Relaxed structures: La2BiO2

The amount of Mg in La2BiO2 was varied, by putting it in place of one Bi atom in cells of 45 and 25 atoms. In each cell the atoms and the lattice relaxed.

Mg substituting for Bi in La2BiO2 (I4/mmm), 11.1% Mg, relaxed in r2SCAN:
{"group": "I4/mmm", "cell": {"a": 12.284, "c": 14.084}, "sites": [["Bi", "8h", 0.1693, 0.1693, 0.5], ["Bi", "8i", 0, 0.3198, 0], ["La", "4e", 0, 0, 0.3365], ["La", "16m", 0.168, 0.168, 0.1656], ["La", "16n", 0, 0.334, 0.3368], ["Mg", "2a", 0, 0, 0], ["O", "4d", 0, 0.5, 0.25], ["O", "16k", 0.1662, 0.3338, 0.25], ["O", "16n", 0, 0.1662, 0.25]]}

Mg substituting for Bi in La2BiO2 (I4/mmm), 11.1% Mg, relaxed in PBEsol:
{"group": "I4/mmm", "cell": {"a": 12.152, "c": 13.89}, "sites": [["Bi", "8h", 0.1686, 0.1686, 0.5], ["Bi", "8i", 0, 0.3213, 0], ["La", "4e", 0, 0, 0.3367], ["La", "16m", 0.168, 0.168, 0.1646], ["La", "16n", 0, 0.334, 0.3373], ["Mg", "2a", 0, 0, 0], ["O", "4d", 0, 0.5, 0.25], ["O", "16k", 0.1663, 0.3337, 0.25], ["O", "16n", 0, 0.1663, 0.2494]]}

Mg substituting for Bi in La2BiO2 (I4/mmm), 11.1% Mg, relaxed in HSE06:
{"group": "I4/mmm", "cell": {"a": 12.247, "c": 14.1}, "sites": [["Bi", "8h", 0.1702, 0.1702, 0.5], ["Bi", "8i", 0, 0.3194, 0], ["La", "4e", 0, 0, 0.3362], ["La", "16m", 0.1679, 0.1679, 0.1663], ["La", "16n", 0, 0.334, 0.3362], ["Mg", "2a", 0, 0, 0], ["O", "4d", 0, 0.5, 0.25], ["O", "16k", 0.1662, 0.3338, 0.25], ["O", "16n", 0, 0.1661, 0.2501]]}

Mg substituting for Bi in La2BiO2 (I4/mmm), 20% Mg, relaxed in r2SCAN:
{"group": "I4/m", "cell": {"a": 9.202, "c": 13.932}, "sites": [["Bi", "8h", 0.1195, 0.3064, 0.5], ["La", "4e", 0, 0, 0.3355], ["La", "16i", 0.1046, 0.3057, 0.1639], ["Mg", "2a", 0, 0, 0], ["O", "4d", 0, 0.5, 0.25], ["O", "16i", 0.0975, 0.8015, 0.2462]]}

Mg substituting for Bi in La2BiO2 (I4/mmm), 20% Mg, relaxed in PBEsol:
{"group": "I4/m", "cell": {"a": 9.105, "c": 13.708}, "sites": [["Bi", "8h", 0.1129, 0.3049, 0.5], ["La", "4e", 0, 0, 0.3356], ["La", "16i", 0.1048, 0.3058, 0.1629], ["Mg", "2a", 0, 0, 0], ["O", "4d", 0, 0.5, 0.25], ["O", "16i", 0.0977, 0.8011, 0.2454]]}

Mg substituting for Bi in La2BiO2 (I4/mmm), 20% Mg, relaxed in HSE06:
{"group": "I4/m", "cell": {"a": 9.174, "c": 13.933}, "sites": [["Bi", "8h", 0.1184, 0.3062, 0.5], ["La", "4e", 0, 0, 0.3348], ["La", "16i", 0.1046, 0.3057, 0.1644], ["Mg", "2a", 0, 0, 0], ["O", "4d", 0, 0.5, 0.25], ["O", "16i", 0.0975, 0.8014, 0.246]]}
